Relaxed structures: YSc2N3

Biaxial strain was applied to YSc2N3 in the (0001) plane. Positive strain is tensile. Indices refer to the conventional cell of the ordered crystal (P-3m1). On the cubic axes of the simpler crystal in which Sc and Y aren't told apart, (0001) is of the type {111}. The atoms and the rest of the lattice relaxed, so that the only stress is the imposed one.

YSc2N3 (P-3m1), -1.5% biaxial strain in the (0001) plane, relaxed in PBEsol (VASP):
{"group": "P-3m1", "cell": {"a": 3.208, "c": 8.032}, "sites": [["N", "1b", 0, 0, 0.5], ["N", "2d", "1/3", "2/3", 0.1805], ["Sc", "2d", "1/3", "2/3", 0.6596], ["Y", "1a", 0, 0, 0]]}

YSc2N3 (P-3m1), -3% biaxial strain in the (0001) plane, relaxed in PBEsol (VASP):
{"group": "P-3m1", "cell": {"a": 3.159, "c": 8.09}, "sites": [["N", "1b", 0, 0, 0.5], ["N", "2d", "1/3", "2/3", 0.1808], ["Sc", "2d", "1/3", "2/3", 0.6595], ["Y", "1a", 0, 0, 0]]}

YSc2N3 (P-3m1), -4.5% biaxial strain in the (0001) plane, relaxed in PBEsol (VASP):
{"group": "P-3m1", "cell": {"a": 3.11, "c": 8.151}, "sites": [["N", "1b", 0, 0, 0.5], ["N", "2d", "1/3", "2/3", 0.1812], ["Sc", "2d", "1/3", "2/3", 0.6595], ["Y", "1a", 0, 0, 0]]}

YSc2N3 (P-3m1), -4.5% biaxial strain in the (0001) plane, other dimensions held, relaxed in PBEsol (VASP):
{"group": "P-3m1", "cell": {"a": 3.11, "c": 7.974}, "sites": [["N", "1b", 0, 0, 0.5], ["N", "2d", "1/3", "2/3", 0.1815], ["Sc", "2d", "1/3", "2/3", 0.6593], ["Y", "1a", 0, 0, 0]]}
